Relaxed structures from a DFT study of 3C-SiC (F-43m) with Al on 3.12% of the Si sites (1.5×10²¹ cm⁻³); periodic array of neutral dopants, at the undoped r2SCAN lattice

They can include metastable forms, forms that only their symmetry keeps from distorting, and reference structures, such as a clean host or a free molecule. Many lattices were held, and may come from another functional.

A doped cell (1 Al, 32 C and 31 Si atoms), relaxed in r2SCAN on the undoped crystal's lattice:
64
Lattice="8.7134 0 0 0 8.7134 0 0 0 8.7134" pbc="T T T"
Si 2.176 2.18 0.009
Si 6.533 6.536 0.01
C 1.137 1.14 1.137
C 5.444 1.09 1.087
C 3.274 3.277 1.087
C 7.622 3.268 1.087
C 1.087 5.447 1.088
C 5.435 5.439 1.088
C 3.265 7.625 1.088
C 7.572 7.575 1.137
Si 2.176 0.012 2.177
Si 0.009 2.179 2.177
Si 4.355 2.179 2.175
Si 2.175 4.358 2.176
Si 6.534 4.358 2.175
Si 4.354 6.537 2.176
Si 8.7 6.536 2.176
Si 6.533 8.703 2.177
C 3.273 1.091 3.274
C 7.622 1.09 3.265
C 1.087 3.277 3.274
C 5.444 3.269 3.265
C 3.265 5.447 3.265
C 7.621 5.439 3.274
C 1.087 7.625 3.265
C 5.436 7.625 3.274
Si 4.354 0.001 4.355
Si 8.711 0.001 4.355
Si 2.175 2.179 4.355
Si 6.534 2.179 4.354
Si 4.354 4.358 4.354
Si 8.711 4.358 4.355
Si 2.175 6.537 4.355
Si 6.534 6.537 4.355
C 1.087 1.09 5.445
C 5.436 1.091 5.436
C 3.266 3.269 5.444
C 7.621 3.277 5.436
C 1.087 5.439 5.435
C 5.443 5.447 5.444
C 3.274 7.625 5.436
C 7.622 7.625 5.445
Si 6.533 0.013 6.533
Si 4.354 2.179 6.534
Si 8.7 2.18 6.533
Si 2.175 4.357 6.534
Si 6.534 4.358 6.534
Si 0.009 6.536 6.533
Si 4.355 6.537 6.534
Si 2.176 8.703 6.533
C 3.265 1.09 7.622
C 7.572 1.141 7.572
C 1.087 3.268 7.622
C 5.435 3.277 7.622
C 3.273 5.439 7.621
C 7.622 5.448 7.623
C 1.137 7.575 7.572
C 5.444 7.625 7.622
Si 4.355 0.001 8.712
Al 8.711 0.001 8.711
Si 6.533 2.18 8.7
Si 4.354 4.358 8.711
Si 8.711 4.358 8.712
Si 2.176 6.536 8.7
